Y2NiRh (Pmma)

This crystal was derived from YRu (P63/mmc) by replacing Ru by Ni, then making a 1 + 1 superlattice of Ni and Rh (10-10) planes.

Method
r2SCAN: meta-GGA DFT (our DFT code), gave the structure
HSE06: hybrid DFT (our DFT code), relaxed for itself
PBEsol: plane-wave DFT (our DFT code), relaxed for itself
SevenNet-0: machine-learned potential, relaxed for itself

Computing times, on virtual CPUs of a shared Intel Xeon server
Method | k-points | One run
r2SCAN (our DFT code) | 8×7×5 | 2.3 min on 1 CPU
r2SCAN (VASP) | 8×7×5 | not given
PBEsol (our DFT code) | 8×7×5 | 98 s on 1 CPU
r2SCAN+rVV10 (our DFT code) | 8×7×5 | 1.8 min on 1 CPU
HSE06 (our DFT code) | 8×7×5 | 1.7 min on 8 CPUs
SevenNet-0 | n/a | under 1 s on 1 CPU
One run is the wall time to compute the 8-atom cell from scratch, at fixed geometry with those k-points, plus any analysis of its bands, orbitals and charges, which differs between methods.

The properties listed below are for a state with no moment on Ni. HSE06 tends to make a metal's bands too wide and its moments too large, so a GGA is often nearer to measurement. The density of states is a broadened average over interpolated bands, and can be 20% or more from the value at the Fermi level itself.

Structure
The crystal is orthorhombic, Pmma (No. 51), with a = 5.509 Å, b = 4.270 Å, c = 7.357 Å. Its sites are Y 2f (1/4, 1/2, 0.166), 2e (1/4, 0, 0.668); Rh 2a (0, 0, 0); Ni 2d (0, 1/2, 1/2).

Properties
Property | Method and value
Formation energy (eV/atom) | r2SCAN gives −0.545, HSE06 gives −0.652, PBEsol gives −0.499, SevenNet-0 gives −0.564
Volume per atom (Å³) | r2SCAN gives 21.63, HSE06 gives 21.61, PBEsol gives 21.00, SevenNet-0 gives 22.18
Bulk modulus (GPa) | PBEsol gives 92, SevenNet-0 gives 89
Density of states within 0.4 eV of E_F (states/eV per atom) | r2SCAN gives 0.50, HSE06 gives 0.42, PBEsol gives 0.53
Shear modulus (GPa) | PBEsol gives 31, SevenNet-0 gives 22
Debye temperature from elasticity (K) | PBEsol gives 260, SevenNet-0 gives 224

It has no band gap in r2SCAN. It has none in HSE06 either.

Stability
At 0 K, PBEsol finds no imaginary vibration at the zone centre.